Relaxed structures: Zr3Ni8Al

In Zr3Ni8Al, one Zr atom in 9 (next to 1 Al, 12 Ni and 3 Zr) was replaced by Sc or Nb. All runs used one cell of 36 atoms, in which the atoms and the lattice relaxed.

Zr3Ni8Al (Cm), relaxed in r2SCAN:
{"group": "Cm", "cell": {"a": 8.362, "b": 4.829, "c": 8.371, "beta": 109.45}, "sites": [["Al", "2a", 0.1374, 0.5, 0.9126], ["Ni", "2a", 0.0673, 0.5, 0.2031], ["Ni", "2a", 0.0697, 0, 0.7043], ["Ni", "2a", 0.3173, 0, 0.9514], ["Ni", "2a", 0.3179, 0.5, 0.4534], ["Ni", "4b", 0.3173, 0.2476, 0.7042], ["Ni", "4b", 0.3177, 0.2496, 0.2029], ["Zr", "2a", 0.0137, 0.5, 0.5409], ["Zr", "2a", 0.1269, 0, 0.3807], ["Zr", "2a", 0.4998, 0.5, 0.9996]]}

Zr3Ni8Al (Cm), relaxed in PBEsol:
{"group": "Cm", "cell": {"a": 8.322, "b": 4.805, "c": 8.33, "beta": 109.45}, "sites": [["Al", "2a", 0.1368, 0.5, 0.9108], ["Ni", "2a", 0.0675, 0.5, 0.2036], ["Ni", "2a", 0.0694, 0, 0.7041], ["Ni", "2a", 0.3174, 0, 0.9518], ["Ni", "2a", 0.3179, 0.5, 0.4533], ["Ni", "4b", 0.3174, 0.2479, 0.704], ["Ni", "4b", 0.3179, 0.2496, 0.2034], ["Zr", "2a", 0.0002, 0, 0.0006], ["Zr", "2a", 0.0131, 0.5, 0.5392], ["Zr", "2a", 0.1273, 0, 0.3817]]}

Sc substituting for Zr (next to 1 Al, 12 Ni and 3 Zr) in Zr3Ni8Al (Cm), 1 in 9, relaxed in r2SCAN:
36
Lattice="-7.2337 -4.1764 -0.0004 7.2343 -4.1774 0.0002 2.4115 1.3923 7.8899" pbc="T T T"
Ni 2.41 -6.96 0.385
Ni 0.001 -2.787 0.385
Ni 4.825 -2.783 0.385
Al -0.016 -5.578 0.721
Al 4.822 -5.553 0.701
Al 2.425 -1.402 0.701
Ni -2.417 -5.578 2.329
Ni 2.419 -5.58 2.332
Ni -6.015 -3.479 2.331
Ni -3.627 -3.474 2.332
Ni -1.198 -3.47 2.331
Ni 1.201 -3.469 2.332
Ni 3.627 -3.475 2.33
Ni 6.018 -3.482 2.329
Ni 0.001 -1.405 2.332
Sc 0.002 -5.568 3.613
Zr -2.41 -1.393 3.638
Zr 2.411 -1.391 3.638
Ni -2.415 -4.174 4.313
Ni 2.419 -4.173 4.314
Ni 0 -0.005 4.313
Zr 2.381 -6.944 4.87
Zr 0 -2.82 4.87
Zr 4.855 -2.767 4.867
Ni -1.206 -4.873 6.3
Ni 1.206 -4.873 6.299
Ni 3.62 -4.871 6.288
Ni -2.416 -2.783 6.287
Ni 2.415 -2.783 6.288
Ni 7.234 -2.786 6.3
Ni -1.206 -0.7 6.285
Ni 1.205 -0.701 6.287
Ni 3.613 -0.695 6.286
Zr -4.808 -2.79 7.883
Zr 0.002 -2.769 7.883
Zr 4.805 -2.795 7.882

Sc substituting for Zr (next to 1 Al, 12 Ni and 3 Zr) in Zr3Ni8Al (Cm), 1 in 9, relaxed in PBEsol:
36
Lattice="-7.1994 -4.1566 -0.0004 7.1998 -4.1573 0.0002 2.4001 1.3857 7.8512" pbc="T T T"
Ni 2.399 -6.927 0.379
Ni 0.001 -2.773 0.379
Ni 4.802 -2.77 0.38
Al -0.013 -5.55 0.731
Al 4.799 -5.528 0.711
Al 2.412 -1.394 0.711
Ni 2.407 -5.551 2.322
Ni -2.406 -5.55 2.319
Ni -5.988 -3.464 2.32
Ni -3.609 -3.458 2.322
Ni -1.194 -3.454 2.321
Ni 1.196 -3.454 2.322
Ni 3.609 -3.459 2.321
Ni 5.99 -3.466 2.32
Ni 0.001 -1.396 2.322
Sc 0.001 -5.542 3.608
Zr -2.399 -1.386 3.633
Zr 2.4 -1.384 3.633
Ni -2.404 -4.154 4.293
Ni 2.407 -4.153 4.294
Ni 0 -0.005 4.293
Zr 2.371 -6.912 4.838
Zr 0 -2.805 4.838
Zr 4.83 -2.754 4.836
Ni -1.2 -4.849 6.265
Ni 1.201 -4.85 6.264
Ni 3.604 -4.847 6.253
Ni -2.405 -2.769 6.252
Ni 2.404 -2.77 6.253
Ni 7.2 -2.772 6.265
Ni -1.201 -0.698 6.25
Ni 1.199 -0.698 6.252
Ni 3.595 -0.691 6.251
Zr -4.787 -2.776 7.836
Zr 0.002 -2.758 7.836
Zr 4.784 -2.78 7.836

Nb substituting for Zr (next to 1 Al, 12 Ni and 3 Zr) in Zr3Ni8Al (Cm), 1 in 9, relaxed in r2SCAN:
36
Lattice="-7.2233 -4.1704 0.0014 7.2236 -4.1709 -0.0007 2.4067 1.3895 7.8829" pbc="T T T"
Ni -4.813 -2.782 0.385
Ni 0 -2.778 0.384
Ni 4.815 -2.781 0.385
Al -0.024 -5.575 0.719
Al 4.816 -5.529 0.708
Al 2.435 -1.406 0.708
Ni 1.201 -7.617 2.341
Ni -2.386 -5.573 2.342
Ni 2.385 -5.575 2.339
Ni -3.625 -3.473 2.336
Ni -1.181 -3.493 2.341
Ni 1.181 -3.488 2.339
Ni 3.62 -3.471 2.333
Ni 6.02 -3.451 2.341
Ni -0.004 -1.403 2.336
Nb 0.004 -5.559 3.551
Zr -2.409 -1.393 3.64
Zr 2.404 -1.39 3.639
Ni -2.393 -4.18 4.31
Ni 2.393 -4.18 4.308
Ni 7.223 -4.154 4.309
Zr 2.355 -6.921 4.867
Zr 0 -2.842 4.867
Zr 4.868 -2.751 4.858
Ni -1.201 -4.869 6.293
Ni 1.2 -4.868 6.293
Ni 3.614 -4.864 6.278
Ni -2.411 -2.78 6.278
Ni 2.41 -2.78 6.278
Ni 7.222 -2.776 6.291
Ni -1.204 -0.7 6.278
Ni 1.203 -0.698 6.277
Ni 3.608 -0.693 6.277
Zr -4.793 -2.795 7.876
Zr -0.001 -2.754 7.876
Zr 4.794 -2.793 7.87

Nb substituting for Zr (next to 1 Al, 12 Ni and 3 Zr) in Zr3Ni8Al (Cm), 1 in 9, relaxed in PBEsol:
36
Lattice="-7.19 -4.1512 0.0009 7.1903 -4.1516 -0.0005 2.3959 1.3833 7.8433" pbc="T T T"
Ni -4.792 -2.769 0.379
Ni 0 -2.766 0.378
Ni 4.794 -2.768 0.38
Al -0.018 -5.546 0.735
Al 4.794 -5.512 0.716
Al 2.417 -1.396 0.716
Ni 1.196 -7.585 2.33
Ni -2.376 -5.546 2.332
Ni 2.376 -5.547 2.328
Ni -3.605 -3.457 2.324
Ni -1.177 -3.475 2.33
Ni 1.178 -3.472 2.328
Ni 3.602 -3.456 2.323
Ni 5.993 -3.436 2.331
Ni -0.003 -1.394 2.324
Nb 0.003 -5.534 3.557
Zr -2.398 -1.386 3.632
Zr 2.394 -1.384 3.632
Ni -2.383 -4.159 4.289
Ni 2.382 -4.16 4.287
Ni 7.19 -4.136 4.288
Zr 2.347 -6.891 4.833
Zr 0 -2.825 4.833
Zr 4.843 -2.739 4.827
Ni 3.597 -4.841 6.243
Ni -2.4 -2.766 6.243
Ni 2.4 -2.767 6.243
Ni -1.199 -0.697 6.242
Ni 1.198 -0.696 6.243
Ni 3.59 -0.69 6.242
Ni -1.196 -4.846 6.254
Ni 1.195 -4.845 6.254
Ni 7.189 -2.764 6.253
Zr -4.777 -2.777 7.828
Zr 4.777 -2.777 7.823
Zr 0 -2.749 7.828
